Relaxed structures from a DFT study of B on O's site in TiO2 (P42/mnm)

They can include metastable forms and reference structures, such as a clean host or a free molecule. Learned potentials proposed many of the starting structures, and made any amorphous part.

A periodic cell (BO51Ti26, charge +1), relaxed in DD-RSH-CAM:
78
Lattice="9.1927 0 -2.9531 0 4.5963 -8.8593 4.5963 9.1927 0" pbc="T T T"
Ti 13.74 13.751 -11.8
O 8.259 5.474 -10.329
Ti 6.933 6.877 -10.342
O 10.09 8.3 -10.274
O 8.316 10.088 -10.336
Ti 11.451 11.5 -10.283
O 10.085 12.912 -10.325
Ti 4.629 4.677 -8.888
O 5.999 6.014 -8.86
B 1.48 6.098 -8.881
O 7.771 7.799 -8.855
Ti 9.193 9.215 -8.85
Ti 4.821 9.395 -8.882
O 6.063 10.645 -8.891
O 7.804 12.442 -8.887
O 12.381 12.355 -8.866
Ti 9.203 4.573 -8.828
O 2.428 7.025 -8.845
O 10.596 10.599 -8.834
O 10.583 5.961 -8.699
O 0.897 3.686 -7.384
O 5.501 3.733 -7.393
O 8.277 5.48 -7.388
Ti 6.911 6.925 -7.403
O 5.423 8.268 -7.42
O 3.676 10.01 -7.413
O 8.312 10.102 -7.383
O 12.906 10.095 -7.378
Ti 11.504 11.491 -7.362
Ti 6.974 11.606 -7.426
O 3.729 5.53 -7.321
O 10.081 8.3 -7.349
Ti 11.518 6.901 -7.182
Ti 2.35 6.886 -6.989
O 3.211 3.214 -5.966
O 6.003 10.591 -5.99
O 7.786 3.188 -5.905
Ti 4.68 4.608 -5.915
Ti 9.14 4.617 -5.891
O 6.018 6.015 -5.908
O 7.773 7.79 -5.921
Ti 4.601 9.241 -5.927
Ti 9.216 9.201 -5.925
O 10.602 10.613 -5.905
O 10.582 5.987 -5.847
O 3.206 7.836 -5.696
Ti 2.292 2.279 -4.581
O 10.099 3.717 -4.479
Ti 6.881 6.913 -4.474
O 8.31 10.083 -4.456
Ti 6.935 2.268 -4.433
O 0.859 3.682 -4.45
O 5.533 3.739 -4.428
O 3.747 5.52 -4.403
O 8.292 5.472 -4.417
O 5.497 8.3 -4.431
O 10.092 8.299 -4.425
O 12.873 10.076 -4.435
Ti 11.457 6.855 -4.329
O 3.238 3.222 -3.195
O 1.396 1.384 -3.092
O 6.008 1.423 -2.964
Ti 4.647 4.628 -2.989
O 7.807 7.805 -2.985
Ti 4.617 9.189 -2.966
Ti 9.228 9.247 -2.985
O 7.807 3.18 -2.94
Ti 9.192 4.582 -2.916
O 6.024 6.022 -2.94
O 10.567 5.978 -2.915
O 12.357 7.722 -2.922
O 3.209 7.767 -2.851
Ti 2.317 2.403 -1.837
Ti 6.953 7.002 -1.571
O 3.738 0.937 -1.531
O 5.504 8.293 -1.485
O 5.439 3.683 -1.443
O 3.665 5.397 -1.425

A periodic cell (BO51Ti26, charge -2, net moment 1 μB), relaxed in DD-RSH-CAM:
78
Lattice="9.1927 0 -2.9531 0 4.5963 -8.8593 4.5963 9.1927 0" pbc="T T T"
O 8.256 5.47 -10.308
Ti 6.869 6.88 -10.323
O 10.079 8.309 -10.329
O 8.291 10.069 -10.33
Ti 11.426 11.504 -10.323
O 10.069 12.88 -10.342
Ti 4.351 4.718 -8.88
O 5.978 6.03 -8.854
O 7.79 7.771 -8.863
O 3.227 7.86 -8.868
O 6.019 10.598 -8.856
O 12.349 12.355 -8.859
O 7.742 12.451 -8.876
Ti 9.289 4.652 -8.829
B 1.663 5.655 -8.798
O 10.595 5.997 -8.789
Ti 4.626 9.181 -8.846
Ti 9.151 9.194 -8.847
O 10.588 10.582 -8.848
O 5.474 3.703 -7.389
O 8.294 5.472 -7.379
Ti 6.899 6.849 -7.386
Ti 2.331 7.025 -7.393
O 5.499 8.298 -7.379
O 10.082 8.3 -7.387
O 3.715 10.058 -7.36
O 8.305 10.08 -7.388
O 12.92 10.084 -7.374
Ti 11.472 11.548 -7.414
O 3.789 5.551 -7.276
Ti 6.816 11.51 -7.348
O 5.449 12.829 -7.331
O 3.207 3.193 -5.929
O 7.786 3.183 -5.92
Ti 4.636 4.542 -5.942
Ti 9.224 4.557 -5.89
O 6.042 5.999 -5.896
O 10.607 5.956 -5.888
O 7.798 7.776 -5.912
Ti 4.582 9.217 -5.901
Ti 9.233 9.206 -5.932
O 6.026 10.589 -5.914
O 10.597 10.595 -5.902
O 3.262 7.807 -5.774
Ti 11.502 6.846 -4.455
Ti 6.919 6.914 -4.454
O 10.104 8.277 -4.458
O 8.321 10.068 -4.456
Ti 2.389 2.26 -4.397
Ti 6.899 2.307 -4.428
O 0.889 3.695 -4.432
O 5.533 3.7 -4.433
O 10.064 3.681 -4.43
O 3.735 5.488 -4.415
O 8.311 5.478 -4.433
Ti 2.358 6.895 -4.427
O 5.527 8.298 -4.414
O 12.909 10.091 -4.449
O 3.257 3.209 -3.065
O 1.425 1.383 -3.006
O 6.056 1.376 -2.983
O 7.788 3.177 -2.95
Ti 4.594 4.596 -2.977
O 6.034 5.985 -2.972
O 7.803 7.783 -2.95
Ti 9.258 9.117 -2.958
Ti 4.665 9.229 -2.974
Ti 9.161 4.62 -2.939
O 10.563 5.966 -2.947
O 12.346 7.675 -2.943
O 3.174 7.77 -2.927
Ti 13.629 9.191 -2.945
O 3.84 0.968 -1.614
O 5.5 3.695 -1.476
O 3.728 5.474 -1.493
Ti 6.803 6.921 -1.503
O 5.43 8.19 -1.538
Ti 2.332 2.296 -1.428

A periodic cell (BO51Ti26, charge -3), relaxed in DD-RSH-CAM:
78
Lattice="9.1927 0 -2.9531 0 4.5963 -8.8593 4.5963 9.1927 0" pbc="T T T"
O 8.288 5.488 -10.308
Ti 6.875 6.857 -10.309
O 10.074 8.301 -10.318
O 8.298 10.063 -10.337
Ti 11.425 11.548 -10.339
O 10.046 12.88 -10.35
Ti 4.185 4.778 -8.863
B 1.77 5.6 -8.858
O 5.969 6.036 -8.859
O 7.784 7.771 -8.86
O 3.224 7.853 -8.859
Ti 9.185 9.177 -8.857
O 6.024 10.581 -8.859
O 7.744 12.414 -8.863
O 12.338 12.375 -8.856
Ti 9.266 4.624 -8.826
O 10.602 5.972 -8.792
Ti 4.594 9.151 -8.846
O 10.587 10.588 -8.848
O 5.451 3.697 -7.376
O 8.293 5.476 -7.385
Ti 6.879 6.846 -7.389
Ti 2.304 6.878 -7.431
O 5.49 8.292 -7.373
O 10.081 8.293 -7.387
O 3.718 10.074 -7.366
O 8.306 10.073 -7.385
O 12.917 10.092 -7.369
Ti 11.438 11.561 -7.407
Ti 6.806 11.477 -7.345
O 5.426 12.781 -7.316
O 3.834 5.623 -7.201
O 3.196 3.199 -5.929
O 7.779 3.195 -5.922
Ti 4.658 4.53 -5.928
Ti 9.224 4.588 -5.878
O 6.066 5.986 -5.886
O 10.605 5.969 -5.891
O 7.797 7.783 -5.917
Ti 4.546 9.211 -5.907
Ti 9.211 9.21 -5.932
O 6.029 10.571 -5.899
O 10.603 10.595 -5.907
O 3.229 7.836 -5.784
O 10.102 8.278 -4.462
O 8.327 10.077 -4.462
O 12.917 10.096 -4.456
Ti 2.38 2.275 -4.403
Ti 6.928 2.297 -4.426
O 0.879 3.688 -4.429
O 5.538 3.7 -4.418
O 10.069 3.691 -4.444
O 3.745 5.504 -4.411
O 8.321 5.485 -4.426
Ti 2.368 6.902 -4.442
Ti 6.915 6.932 -4.447
Ti 11.511 6.868 -4.447
O 5.519 8.292 -4.416
O 3.245 3.236 -3.076
O 1.424 1.384 -3.013
O 6.072 1.37 -2.986
O 7.799 3.175 -2.953
Ti 4.586 4.591 -2.974
O 6.041 5.983 -2.975
Ti 4.654 9.236 -2.971
Ti 9.162 0.039 -2.942
Ti 9.188 4.596 -2.93
O 10.58 5.968 -2.948
O 12.34 7.712 -2.946
O 3.178 7.778 -2.934
O 7.801 7.786 -2.95
Ti 9.267 9.124 -2.95
O 3.837 1.019 -1.664
O 5.498 3.696 -1.481
O 3.728 5.481 -1.486
Ti 6.811 6.894 -1.501
O 5.438 8.182 -1.535
Ti 2.315 2.284 -1.424

A periodic cell (BO51Ti26, charge +4, net moment 1 μB), relaxed in DD-RSH-CAM:
78
Lattice="9.1927 0 -2.9531 0 4.5963 -8.8593 4.5963 9.1927 0" pbc="T T T"
Ti 13.603 13.727 -11.685
Ti 6.883 6.995 -10.36
O 10.139 12.877 -10.407
O 8.326 5.527 -10.315
O 10.025 8.331 -10.344
O 8.298 10.147 -10.3
Ti 11.536 11.367 -10.287
B 2.379 4.647 -9.467
Ti 4.931 4.485 -8.984
O 5.935 6.031 -8.851
Ti 9.281 4.67 -8.813
O 10.661 6.007 -8.849
O 7.774 7.808 -8.847
Ti 4.605 9.145 -8.797
Ti 9.118 9.225 -8.786
O 10.603 10.609 -8.849
O 6.049 10.681 -8.84
O 12.333 12.401 -8.829
O 1.711 5.731 -8.722
O 3.269 7.79 -8.694
O 7.7 12.802 -8.741
O 5.439 3.766 -7.365
O 8.296 5.512 -7.367
Ti 6.931 6.881 -7.356
O 10.083 8.341 -7.38
O 8.314 10.148 -7.381
O 12.909 10.099 -7.351
Ti 11.557 11.524 -7.388
O 0.819 3.676 -7.311
Ti 2.131 7.144 -7.322
O 5.53 8.35 -7.344
O 3.736 10.099 -7.341
Ti 6.83 11.544 -7.28
Ti 9.266 9.261 -5.952
O 7.783 3.198 -5.892
O 3.209 3.264 -5.907
Ti 9.143 4.574 -5.915
O 5.962 6.012 -5.927
O 10.629 6.024 -5.908
O 3.219 7.776 -5.924
O 7.764 7.796 -5.903
Ti 4.659 9.172 -5.9
O 6.023 10.638 -5.893
O 10.602 10.617 -5.869
Ti 4.769 4.453 -5.684
Ti 11.465 6.892 -4.453
Ti 6.896 6.974 -4.469
O 8.355 0.886 -4.381
Ti 6.941 2.2 -4.373
Ti 2.324 2.341 -4.377
O 0.888 3.744 -4.407
O 10.029 3.758 -4.387
O 3.765 5.495 -4.427
O 8.263 5.518 -4.437
Ti 2.392 6.885 -4.379
O 5.489 8.334 -4.401
O 10.072 8.312 -4.432
O 8.301 10.099 -4.42
O 5.555 3.697 -4.341
Ti 9.126 9.138 -3.078
O 1.369 1.464 -3.024
O 3.248 3.251 -3.007
Ti 9.139 4.726 -3.01
O 7.808 7.763 -2.984
O 12.408 7.77 -2.956
Ti 4.639 9.337 -2.993
O 5.991 1.416 -2.919
O 7.772 3.209 -2.929
O 10.589 6.008 -2.936
O 5.96 6.059 -2.911
O 3.238 7.778 -2.907
Ti 4.499 4.642 -2.84
Ti 2.276 2.465 -1.455
Ti 6.848 6.742 -1.525
O 3.477 0.715 -1.372
O 5.493 3.747 -1.442
O 3.678 5.476 -1.413
O 5.869 8.552 -1.319
